Relaxed structures: Nb

Films of Nb with (110) faces were cut to different thicknesses. Each has the bulk's composition, and bare surfaces. The in-plane lattice was held at the bulk's, and all atoms relaxed.

The (110) surface of Nb (Im-3m), 9.2 Å film, relaxed in PBEsol (VASP):
4
Lattice="2.8288 0 0 -0.9429 2.667 0 0 0 19.929" pbc="T T F"
Nb 0.943 1.334 6.589
Nb 0 0 8.793
Nb 0.943 1.334 11.136
Nb 0 0 13.34
